Relaxed structures: AuGaOTe

In AuGaOTe at 2 GPa, every Au atom was replaced by Na or Cu. Each began in the structure of AuGaOTe, and the atoms and the lattice relaxed at 2 GPa within its symmetry.

NaGaOTe (R3m), at 2 GPa, relaxed in LDA:
{"group": "R3m", "cell": {"a": 3.313, "c": 21.027}, "sites": [["Ga", "3a", 0, 0, 0.0283], ["Na", "3a", 0, 0, 0.474], ["O", "3a", 0, 0, 0.7393], ["Te", "3a", 0, 0, 0.2585]]}
